Relaxed structures: Ti4TaV3Si8

One point defect at a time was put into Ti4TaV3Si8: Ti vacancy (site 3 of 4); V-on-Ti antisite (site 4 of 4). The perfect cell has 32 atoms. Its lattice was held, and the atoms relaxed.

Ti4TaV3Si8 (Pmm2), relaxed in r2SCAN:
{"group": "Pmm2", "cell": {"a": 3.469, "b": 7.453, "c": 8.667}, "sites": [["Si", "2g", 0, 0.2446, 0.2298], ["Si", "2g", 0, 0.2565, 0.7368], ["Si", "2h", 0.5, 0.2423, 0.468], ["Si", "2h", 0.5, 0.2555, 0.9777], ["Ta", "1c", 0.5, 0, 0.7167], ["Ti", "1a", 0, 0, 0.9801], ["Ti", "1b", 0, 0.5, 0.4691], ["Ti", "1d", 0.5, 0.5, 0.2196], ["Ti", "1d", 0.5, 0.5, 0.7221], ["V", "1a", 0, 0, 0.4628], ["V", "1b", 0, 0.5, 0.9761], ["V", "1c", 0.5, 0, 0.2229]]}

Ti4TaV3Si8 (Pmm2), relaxed in PBEsol:
{"group": "Pmm2", "cell": {"a": 3.442, "b": 7.445, "c": 8.616}, "sites": [["Si", "2g", 0, 0.2425, 0.4704], ["Si", "2g", 0, 0.2555, 0.9789], ["Si", "2h", 0.5, 0.2445, 0.2294], ["Si", "2h", 0.5, 0.257, 0.7356], ["Ta", "1a", 0, 0, 0.717], ["Ti", "1b", 0, 0.5, 0.2199], ["Ti", "1b", 0, 0.5, 0.7214], ["Ti", "1c", 0.5, 0, 0.9791], ["Ti", "1d", 0.5, 0.5, 0.4687], ["V", "1a", 0, 0, 0.2221], ["V", "1c", 0.5, 0, 0.4617], ["V", "1d", 0.5, 0.5, 0.9758]]}

A neutral Ti vacancy (site 3 of 4) in Ti4TaV3Si8 (Pmm2), 32-atom cell, relaxed in r2SCAN:
{"group": "Amm2", "cell": {"a": 7.453, "b": 6.938, "c": 17.334}, "sites": [["Si", "4c", 0.2425, 0, 0.6146], ["Si", "4c", 0.2485, 0, 0.1154], ["Si", "4c", 0.2525, 0, 0.8745], ["Si", "4c", 0.2601, 0, 0.3712], ["Si", "8f", 0.245, 0.2432, 0.7319], ["Si", "8f", 0.256, 0.2499, 0.4918], ["Ta", "4d", 0, 0.2485, 0.353], ["Ti", "2a", 0, 0, 0.4883], ["Ti", "2a", 0, 0, 0.9879], ["Ti", "2b", 0.5, 0, 0.2349], ["Ti", "4e", 0.5, 0.2473, 0.8553], ["Ti", "4e", 0.5, 0.2478, 0.6157], ["V", "2a", 0, 0, 0.2272], ["V", "2a", 0, 0, 0.7287], ["V", "2b", 0.5, 0, 0.4907], ["V", "2b", 0.5, 0, 0.9861], ["V", "4d", 0, 0.2458, 0.1108]]}

A neutral Ti vacancy (site 3 of 4) in Ti4TaV3Si8 (Pmm2), 32-atom cell, relaxed in PBEsol:
{"group": "Amm2", "cell": {"a": 7.445, "b": 6.885, "c": 17.233}, "sites": [["Si", "4c", 0.2416, 0, 0.614], ["Si", "4c", 0.2497, 0, 0.1151], ["Si", "4c", 0.2532, 0, 0.873], ["Si", "4c", 0.2611, 0, 0.3712], ["Si", "8f", 0.2471, 0.2408, 0.7335], ["Si", "8f", 0.2562, 0.2497, 0.9925], ["Ta", "4d", 0, 0.2482, 0.3527], ["Ti", "2a", 0, 0, 0.4876], ["Ti", "2a", 0, 0, 0.9868], ["Ti", "2b", 0.5, 0, 0.2349], ["Ti", "4e", 0.5, 0.2462, 0.854], ["Ti", "4e", 0.5, 0.2463, 0.6164], ["V", "2a", 0, 0, 0.2267], ["V", "2a", 0, 0, 0.7278], ["V", "2b", 0.5, 0, 0.491], ["V", "2b", 0.5, 0, 0.9853], ["V", "4d", 0, 0.2443, 0.1111]]}

A neutral V-on-Ti antisite (site 4 of 4) in Ti4TaV3Si8 (Pmm2), 32-atom cell, relaxed in r2SCAN:
32
Lattice="6.9376 0 0 0 -7.4529 0 -3.4688 0 -8.6672" pbc="T T T"
Si -1.734 -5.541 -8.469
Si 1.734 -5.544 -8.522
V 0.018 -3.726 -8.488
V 3.45 -3.726 -8.488
Si -1.734 -1.912 -8.469
Si 1.734 -1.909 -8.522
Ti 0.003 0 -8.496
Ti 3.466 0 -8.496
Si 0.002 -5.541 -6.405
Si 3.467 -5.541 -6.405
Si 0.002 -1.911 -6.405
Si 3.467 -1.911 -6.405
Ti -1.734 -3.726 -6.255
Ti 1.734 -3.726 -6.252
Ta -1.734 0 -6.208
Ta 1.734 0 -6.189
Si 1.734 -5.644 -4.051
Si 5.203 -5.643 -4.065
Si 1.734 -1.809 -4.051
Si 5.203 -1.809 -4.065
Ti -0.021 -3.726 -4.041
Ti 3.49 -3.726 -4.041
V -0.012 0 -3.976
V 3.481 0 -3.976
Si -0.03 -5.606 -1.977
Si 3.499 -5.606 -1.977
Si -0.03 -1.847 -1.977
Si 3.499 -1.847 -1.977
Ti 1.734 -3.726 -1.904
V 5.203 -3.726 -1.91
V 1.734 0 -1.922
V 5.203 0 -1.92

A neutral V-on-Ti antisite (site 4 of 4) in Ti4TaV3Si8 (Pmm2), 32-atom cell, relaxed in PBEsol:
32
Lattice="6.8849 0 0 0 -7.4452 0 -3.4424 0 -8.6165" pbc="T T T"
Si 1.721 -5.538 -8.472
Si 1.721 -1.907 -8.472
Si -1.721 -5.535 -8.431
V 0.019 -3.723 -8.432
V 3.424 -3.723 -8.432
Si -1.721 -1.91 -8.431
Ti 0.004 0 -8.442
Ti 3.438 0 -8.442
Si 0.002 -5.532 -6.358
Si 3.44 -5.532 -6.358
Si 0.002 -1.914 -6.358
Si 3.44 -1.914 -6.358
Ti -1.721 -3.723 -6.213
Ti 1.721 -3.723 -6.203
Ta -1.721 0 -6.177
Ta 1.721 0 -6.154
Si 5.164 -5.635 -4.065
Si 5.164 -1.81 -4.065
Si 1.721 -5.639 -4.047
Ti -0.022 -3.723 -4.012
Ti 3.464 -3.723 -4.012
Si 1.721 -1.807 -4.047
V -0.015 0 -3.944
V 3.458 0 -3.944
Si -0.03 -5.6 -1.965
Si 3.472 -5.6 -1.965
Si -0.03 -1.845 -1.965
Si 3.472 -1.845 -1.965
Ti 1.721 -3.723 -1.896
V 5.164 -3.723 -1.896
V 1.721 0 -1.908
V 5.164 0 -1.904
